Relaxed structures: SrSi7P10

In SrSi7P10, one P atom in 20 (site 3 of 10) was replaced by Ge or Se. All runs used one cell of 36 atoms, in which the atoms and the lattice relaxed.

SrSi7P10 (P1), relaxed in PBEsol:
36
Lattice="-4.0249 -7.7102 0.0062 4.8498 -2.7637 7.4974 -3.3846 4.9458 7.494" pbc="T T T"
P -3.123 -5.166 1.887
Si 0.068 -2.596 3.367
P 0.919 -0.505 3.382
Si -3.051 -4.23 3.931
P -2.001 -2.252 4.227
Si 0.042 -5.865 4.66
Si -2.063 1.845 4.655
P -5.063 -3.88 4.922
P 1.066 -3.879 4.921
P -1.999 -5.428 5.52
Si 1.006 0.231 5.552
P 0.926 -7.333 6.143
P -1.179 0.377 6.138
P -4.286 -1.354 6.835
P 1.843 -1.354 6.833
Sr -1.299 -2.769 7.501
Sr 4.831 -2.768 7.5
P -4.463 -4.146 8.05
P 1.666 -4.146 8.048
Si 0.923 -6.22 8.144
Si -1.182 1.49 8.139
P -1.268 -5.962 8.7
P -3.373 1.748 8.696
Si -4.35 -0.308 8.771
Si 1.78 -0.308 8.769
P -0.378 -0.22 9.38
P -3.183 -1.775 10.083
P 2.947 -1.774 10.081
Si -4.391 -3.686 10.208
Si 1.738 -3.685 10.206
Si -1.212 -5.36 10.866
P -0.361 -3.269 10.881
Si -0.306 0.716 11.424
P -3.28 -5.016 11.726
P 0.746 -0.482 13.012
Si -0.274 -2.533 13.051

Ge substituting for P (site 3 of 10) in SrSi7P10 (P1), 1 in 20, spin-polarized, relaxed in r2SCAN:
36
Lattice="-4.132 -7.8336 0.0016 4.8435 -2.7329 7.6281 -3.4154 4.9978 7.6882" pbc="T T T"
P -3.159 -5.24 1.938
Si -0.065 -2.656 3.377
Ge 0.902 -0.508 3.582
Si -3.154 -4.332 4.011
P -2.115 -2.353 4.262
Si -0.029 -5.926 4.727
Si -2.111 1.833 4.792
P -5.196 -4.02 4.947
P 1.004 -3.929 4.895
P -2.055 -5.45 5.624
Si 0.995 0.361 5.794
P 0.895 -7.324 6.256
P -1.186 0.483 6.358
P -4.354 -1.334 7.03
P 1.851 -1.254 7.038
Sr -1.31 -2.698 7.569
P -4.616 -4.23 8.248
Si 0.833 -6.276 8.316
P 1.565 -4.201 8.275
Si -1.258 1.554 8.372
P -1.351 -6.073 8.917
P -3.464 1.718 8.916
Si -4.419 -0.334 8.987
Si 1.8 -0.284 9.007
P -0.372 -0.145 9.59
P -3.278 -1.786 10.33
Si -4.503 -3.688 10.376
Si 1.639 -3.715 10.42
P 2.887 -1.819 10.367
Si -1.327 -5.412 11.069
P -0.441 -3.332 11.17
Si -0.363 0.759 11.641
P -3.42 -5.09 11.874
P 0.671 -0.467 13.22
Si -0.348 -2.532 13.331
Sr -2.689 -5.499 15.126

Ge substituting for P (site 3 of 10) in SrSi7P10 (P1), 1 in 20, spin-polarized, relaxed in PBEsol:
36
Lattice="-4.0854 -7.7009 -0.0152 4.8217 -2.6876 7.5319 -3.3769 4.9296 7.5818" pbc="T T T"
P -3.147 -5.228 1.916
Si -0.039 -2.566 3.334
Ge 0.846 -0.358 3.428
Si -3.113 -4.263 3.969
P -2.083 -2.285 4.243
Si -0.009 -5.814 4.669
Si -2.081 1.805 4.742
P -5.129 -3.915 4.942
P 1.014 -3.815 4.895
P -2.015 -5.339 5.611
Si 0.991 0.337 5.705
P 0.883 -7.27 6.165
P -1.192 0.406 6.284
P -4.304 -1.373 6.905
P 1.839 -1.325 6.924
Sr -1.3 -2.696 7.483
P -4.516 -4.12 8.064
P 1.633 -4.103 8.101
Si 0.869 -6.18 8.189
Si -1.229 1.534 8.258
P -1.321 -5.92 8.748
Si -4.365 -0.309 8.84
P -3.441 1.76 8.758
Si 1.8 -0.274 8.863
P -0.373 -0.189 9.465
Si -4.436 -3.591 10.214
P 2.951 -1.767 10.211
P -3.161 -1.721 10.163
Si 1.671 -3.638 10.266
Si -1.279 -5.311 10.916
P -0.424 -3.215 10.956
Si -0.34 0.771 11.495
P -3.356 -4.954 11.739
Si -0.317 -2.488 13.138
P 0.692 -0.429 13.096
Sr -2.656 -5.459 14.938

Se substituting for P (site 3 of 10) in SrSi7P10 (P1), 1 in 20, relaxed in r2SCAN:
36
Lattice="-4.0788 -7.8334 0.0051 4.8772 -2.7871 7.6058 -3.4005 5.0105 7.6086" pbc="T T T"
P -3.14 -5.204 1.916
Si -0.024 -2.783 3.378
Se 0.956 -0.58 3.539
Si -3.09 -4.298 3.976
P -2.043 -2.313 4.251
Si 0.008 -5.937 4.726
Si -2.092 1.861 4.708
P -5.14 -3.987 4.914
P 1.061 -3.961 4.927
P -2.032 -5.483 5.578
Si 1.019 0.351 5.826
P 0.934 -7.364 6.229
P -1.183 0.453 6.247
P -4.333 -1.336 6.955
P 1.837 -1.311 6.976
Sr -1.273 -2.746 7.622
P -4.553 -4.243 8.198
P 1.668 -4.236 8.224
Si 0.908 -6.299 8.269
Si -1.202 1.513 8.28
P -1.281 -6.081 8.846
P -3.404 1.719 8.828
Si -4.394 -0.324 8.906
Si 1.812 -0.297 8.926
P -0.352 -0.175 9.516
Si -4.327 -3.77 10.306
P -3.268 -1.791 10.259
P 2.91 -1.809 10.254
Si 1.726 -3.734 10.361
Si -1.233 -5.444 11
P -0.366 -3.364 11.079
Si -0.308 0.715 11.574
P -3.321 -5.14 11.834
P 0.733 -0.513 13.146
Si -0.288 -2.574 13.238
Sr -2.618 -5.522 15.094

Se substituting for P (site 3 of 10) in SrSi7P10 (P1), 1 in 20, relaxed in PBEsol:
36
Lattice="-4.0258 -7.725 0.023 4.8333 -2.7762 7.5201 -3.3636 4.9275 7.4956" pbc="T T T"
P -3.125 -5.186 1.903
Si -0.005 -2.738 3.361
Se 0.932 -0.523 3.446
Si -3.055 -4.247 3.948
P -2.02 -2.259 4.247
Si 0.024 -5.876 4.699
Si -2.06 1.828 4.658
P -5.072 -3.905 4.936
P 1.062 -3.89 4.954
P -2.004 -5.407 5.571
Si 1.009 0.299 5.754
P 0.908 -7.356 6.169
P -1.202 0.357 6.167
P -4.272 -1.392 6.844
P 1.815 -1.403 6.873
Sr -1.258 -2.771 7.533
P -4.463 -4.172 8.037
P 1.689 -4.181 8.067
Si 0.918 -6.248 8.173
Si -1.169 1.468 8.168
P -1.276 -5.985 8.713
P -3.375 1.745 8.671
Si -4.336 -0.322 8.773
Si 1.791 -0.323 8.8
P -0.375 -0.257 9.396
P -3.164 -1.766 10.107
P 2.937 -1.802 10.108
Si -4.252 -3.734 10.168
Si 1.728 -3.709 10.222
Si -1.201 -5.395 10.883
P -0.37 -3.296 10.898
Si -0.3 0.673 11.437
P -3.278 -5.072 11.738
P 0.737 -0.517 13.042
Si -0.27 -2.578 13.076
Sr -2.582 -5.525 14.929
